Relaxed structures: Y5CuIn4

Films of Y5CuIn4 with (110) faces were cut to different thicknesses. Each has the bulk's composition, and bare surfaces. The in-plane lattice was held at the bulk's, and all atoms relaxed.

Y5CuIn4 (P4/mmm), relaxed in PBEsol:
{"group": "P4/mmm", "cell": {"a": 3.487, "c": 20.064}, "sites": [["Cu", "1d", 0.5, 0.5, 0.5], ["In", "2h", 0.5, 0.5, 0.1046], ["In", "2h", 0.5, 0.5, 0.3134], ["Y", "1a", 0, 0, 0], ["Y", "2g", 0, 0, 0.209], ["Y", "2g", 0, 0, 0.4168]]}

The (110) surface of Y5CuIn4 (P4/mmm), 4.9 Å film, relaxed in r2SCAN:
20
Lattice="20.2507 0 0 0 5.0031 0 0 0 15.4712" pbc="T T F"
Y 0 2.502 6.21
Y 4.011 2.502 6.313
Y 16.24 2.502 6.313
Y 8.268 2.502 6.47
Y 11.983 2.502 6.47
In 1.976 0 6.63
In 6.121 0 6.628
In 14.13 0 6.628
In 18.274 0 6.63
Cu 10.125 0 7.011
Cu 10.125 2.502 8.46
In 1.976 2.502 8.841
In 6.121 2.502 8.843
In 14.13 2.502 8.843
In 18.274 2.502 8.841
Y 8.268 0 9.001
Y 11.983 0 9.001
Y 4.011 0 9.159
Y 16.24 0 9.159
Y 0 0 9.261

The (110) surface of Y5CuIn4 (P4/mmm), 4.9 Å film, relaxed in PBEsol:
20
Lattice="20.0662 0 0 0 4.9305 0 0 0 15.4712" pbc="T T F"
Y 0 2.465 6.189
Y 3.965 2.465 6.353
Y 16.102 2.465 6.353
Y 8.212 2.465 6.482
Y 11.854 2.465 6.482
In 1.927 0 6.654
In 6.069 0 6.654
In 13.997 0 6.654
In 18.139 0 6.654
Cu 10.033 0 6.999
Cu 10.033 2.465 8.473
In 1.927 2.465 8.817
In 6.069 2.465 8.817
In 13.997 2.465 8.817
In 18.139 2.465 8.817
Y 8.212 0 8.99
Y 11.854 0 8.99
Y 3.965 0 9.118
Y 16.102 0 9.118
Y 0 0 9.282

The (110) surface of Y5CuIn4 (P4/mmm), 7.4 Å film, relaxed in r2SCAN:
30
Lattice="20.2507 0 0 0 5.0031 0 0 0 17.9425" pbc="T T F"
In 2.088 0 6.441
In 6.274 0 6.446
In 13.977 0 6.446
In 18.163 0 6.441
Y 0 2.502 6.421
Y 4.198 2.502 6.427
Y 16.053 2.502 6.427
Y 8.367 2.502 6.471
Y 11.883 2.502 6.471
Cu 10.125 0 6.749
Y 0 0 8.971
Y 4.212 0 8.971
Y 8.436 0 8.971
Y 11.814 0 8.971
Y 16.039 0 8.971
In 2.099 2.502 8.971
In 6.314 2.502 8.971
Cu 10.125 2.502 8.971
In 13.937 2.502 8.971
In 18.151 2.502 8.971
Cu 10.125 0 11.193
In 2.088 0 11.501
In 6.274 0 11.497
In 13.977 0 11.497
In 18.163 0 11.501
Y 0 2.502 11.521
Y 4.198 2.502 11.515
Y 8.367 2.502 11.472
Y 11.883 2.502 11.472
Y 16.053 2.502 11.515

The (110) surface of Y5CuIn4 (P4/mmm), 7.4 Å film, relaxed in PBEsol:
30
Lattice="20.0662 0 0 0 4.9305 0 0 0 17.9425" pbc="T T F"
In 2.078 0 6.501
In 6.228 0 6.495
In 13.838 0 6.495
In 17.988 0 6.501
Y 0 2.465 6.476
Y 4.171 2.465 6.477
Y 8.306 2.465 6.497
Y 11.761 2.465 6.497
Y 15.896 2.465 6.477
Cu 10.033 0 6.77
Y 0 0 8.971
Y 4.184 0 8.971
Y 8.367 0 8.971
Y 11.699 0 8.971
Y 15.883 0 8.971
In 2.087 2.465 8.971
In 6.27 2.465 8.971
Cu 10.033 2.465 8.971
In 13.796 2.465 8.971
In 17.979 2.465 8.971
Cu 10.033 0 11.172
In 2.078 0 11.442
In 6.228 0 11.447
In 13.838 0 11.447
In 17.988 0 11.442
Y 8.306 2.465 11.445
Y 11.761 2.465 11.445
Y 0 2.465 11.466
Y 4.171 2.465 11.465
Y 15.896 2.465 11.465

The (110) surface of Y5CuIn4 (P4/mmm), 9.9 Å film, relaxed in r2SCAN:
40
Lattice="20.2507 0 0 0 5.0031 0 0 0 20.4137" pbc="T T F"
Y 0 2.502 6.335
Y 4.158 2.502 6.343
Y 16.093 2.502 6.343
Y 8.34 2.502 6.442
Y 11.911 2.502 6.442
In 2.079 0 6.488
In 6.253 0 6.478
In 13.997 0 6.478
In 18.171 0 6.488
Cu 10.125 0 6.807
Cu 10.125 2.502 8.672
In 2.105 2.502 8.868
In 6.32 2.502 8.896
In 13.931 2.502 8.896
In 18.145 2.502 8.868
Y 0 0 9.03
Y 4.211 0 9.016
Y 8.429 0 9.005
Y 11.821 0 9.005
Y 16.04 0 9.016
Y 0 2.502 11.384
Y 4.211 2.502 11.398
Y 8.429 2.502 11.409
Y 11.821 2.502 11.409
Y 16.04 2.502 11.398
In 2.105 0 11.546
In 6.32 0 11.518
In 13.931 0 11.518
In 18.145 0 11.546
Cu 10.125 0 11.741
Cu 10.125 2.502 13.606
In 2.079 2.502 13.926
In 6.253 2.502 13.936
In 13.997 2.502 13.936
In 18.171 2.502 13.926
Y 8.34 0 13.971
Y 11.911 0 13.971
Y 0 0 14.079
Y 4.158 0 14.071
Y 16.093 0 14.071

The (110) surface of Y5CuIn4 (P4/mmm), 9.9 Å film, relaxed in PBEsol:
40
Lattice="20.0662 0 0 0 4.9305 0 0 0 20.4137" pbc="T T F"
Y 0 2.465 6.385
Y 4.112 2.465 6.415
Y 15.954 2.465 6.415
In 2.054 0 6.547
In 18.012 0 6.547
Y 8.274 2.465 6.486
Y 11.792 2.465 6.486
In 6.195 0 6.557
In 13.871 0 6.557
Cu 10.033 0 6.85
Cu 10.033 2.465 8.688
In 2.078 2.465 8.885
In 6.262 2.465 8.908
In 13.804 2.465 8.908
In 17.988 2.465 8.885
Y 0 0 9.046
Y 4.162 0 9.039
Y 8.35 0 9.023
Y 11.717 0 9.023
Y 15.905 0 9.039
Y 0 2.465 11.367
Y 4.162 2.465 11.375
Y 8.35 2.465 11.391
Y 11.717 2.465 11.391
Y 15.905 2.465 11.375
In 2.078 0 11.529
In 6.262 0 11.506
In 13.804 0 11.506
In 17.988 0 11.529
Cu 10.033 0 11.725
Cu 10.033 2.465 13.564
Y 8.274 0 13.927
Y 11.792 0 13.927
In 2.054 2.465 13.867
In 6.195 2.465 13.856
In 13.871 2.465 13.856
In 18.012 2.465 13.867
Y 0 0 14.028
Y 4.112 0 13.998
Y 15.954 0 13.998
